Relaxed structures: AgCrO2

In AgCrO2, one Ag atom in 7 was replaced by Zn, Hg or Pb. All runs used one cell of 28 atoms, in which the atoms and the lattice relaxed.

AgCrO2 (R-3m), spin-polarized, not the ground state, relaxed in PBE (VASP):
{"group": "R-3m", "cell": {"a": 3.02, "c": 18.696}, "sites": [["Ag", "3a", 0, 0, 0], ["Cr", "3b", 0, 0, 0.5], ["O", "6c", 0, 0, 0.1136]]}

Zn substituting for Ag in AgCrO2 (R-3m), 1 in 7, spin-polarized, not the ground state, relaxed in PBE (VASP):
{"group": "R-3", "cell": {"a": 7.938, "c": 18.833}, "sites": [["Ag", "18f", 0.0535, 0.2457, 0.6666], ["Cr", "3b", 0, 0, 0.5], ["Cr", "18f", 0.0475, 0.2376, 0.1667], ["O", "6c", 0, 0, 0.1147], ["O", "18f", 0.0478, 0.2386, 0.553], ["O", "18f", 0.0482, 0.2392, 0.7802], ["Zn", "3a", 0, 0, 0]]}

Hg substituting for Ag in AgCrO2 (R-3m), 1 in 7, spin-polarized, not the ground state, relaxed in PBE (VASP):
{"group": "R-3", "cell": {"a": 7.951, "c": 19.131}, "sites": [["Ag", "18f", 0.0501, 0.8095, 0.6659], ["Cr", "3b", 0, 0, 0.5], ["Cr", "18f", 0.0478, 0.8091, 0.1689], ["Hg", "3a", 0, 0, 0], ["O", "6c", 0, 0, 0.125], ["O", "18f", 0.0492, 0.8055, 0.7791], ["O", "18f", 0.051, 0.8118, 0.5526]]}

Pb substituting for Ag in AgCrO2 (R-3m), 1 in 7, spin-polarized, not the ground state, relaxed in PBE (VASP):
{"group": "R-3", "cell": {"a": 7.957, "c": 19.238}, "sites": [["Ag", "18f", 0.0474, 0.8095, 0.666], ["Cr", "3b", 0, 0, 0.5], ["Cr", "18f", 0.0475, 0.8088, 0.1691], ["O", "6c", 0, 0, 0.1214], ["O", "18f", 0.048, 0.807, 0.78], ["O", "18f", 0.0503, 0.8119, 0.5521], ["Pb", "3a", 0, 0, 0]]}
